Trigonal La2Ni5B2 from first principles

The starting structure is that of Ce2Ir5B2 (R-3m), with Ir replaced by Ni, and Ce replaced by La.

Method
VASP relaxed the atoms and the lattice in PBE, with PBE PAW potentials (B, Ni_pv, La), a 520 eV cutoff, Gaussian smearing of 0.1 eV and 6×6×6 k-points along the computed cell's own vectors. The spins are collinear and spin–orbit coupling is left out, so no moment has an orbital part. An atom's moment is the part within a sphere round it, so the atoms' moments needn't add up to the cell's.

Computing times, on virtual CPUs of a shared server
Method | k-points | Work | Runs | Total CPU time
PBE (VASP) | 6×6×6 | 1 cell of 18 atoms, relaxed | 6 | 9.7 h
A total includes any relaxation, mostly from another method's geometry, and further runs for band edges, spin states, other properties or references, whose cells and meshes can differ.

The PBE formation energy is against the pure elements, each relaxed by the same method, and has no fitted corrections. In a test on known compounds, such values lay typically 0.05 eV per atom from measured enthalpies, and over 0.18 in one case of ten. It doesn't show whether the crystal is stable against other compounds.

Results
Property | Method and value
Net spin moment of the 18-atom cell | PBE gives 0.00 μB
Formation energy | PBE gives −0.370 eV/atom
Volume | PBE gives 13.53 Å³ per atom

In PBE the state given has no atom with a moment of 0.1 μB or more, and no gap or one of under 0.1 eV. Its spins started with sizes of 1.5 μB on Ni. The crystal was first relaxed from a start with parallel spins, and two other patterns of signs were then tried at that geometry. Both ended with much the same moments as the first. An order that wasn't tried may lie lower. The relaxation kept the symmetry of the atoms and their starting spins. Any distortions of under 0.02 Å were then averaged out.

Structure
The crystal is trigonal (R-3m). Its 18-atom cell in extended XYZ format, in Å:
18
Lattice="2.6382 4.5696 0 -2.6382 4.5696 0 0 -3.0464 10.1032" pbc="T T T"
B 0 3.046 8.658
B 0 6.093 1.506
B 0 3.046 1.445
B 0 0 8.597
Ni -1.297 3.795 7.261
Ni 1.297 3.795 7.261
Ni 0 4.57 0
Ni 1.319 2.285 0
Ni -1.319 2.285 0
Ni 0 3.046 5.052
Ni 1.297 2.298 2.842
Ni 0 4.544 2.842
Ni -1.297 2.298 2.842
Ni 0 1.549 7.261
La 0 0 4.683
La 0 6.093 8.559
La 0 6.093 5.42
La 0 0 1.544

Spin moments in μB, in the same order of atoms:
PBE: 0.00 0.00 0.00 0.00 0.00 0.00 0.00 0.00 0.00 0.00 0.00 0.00 0.00 0.00 0.00 0.00 0.00 0.00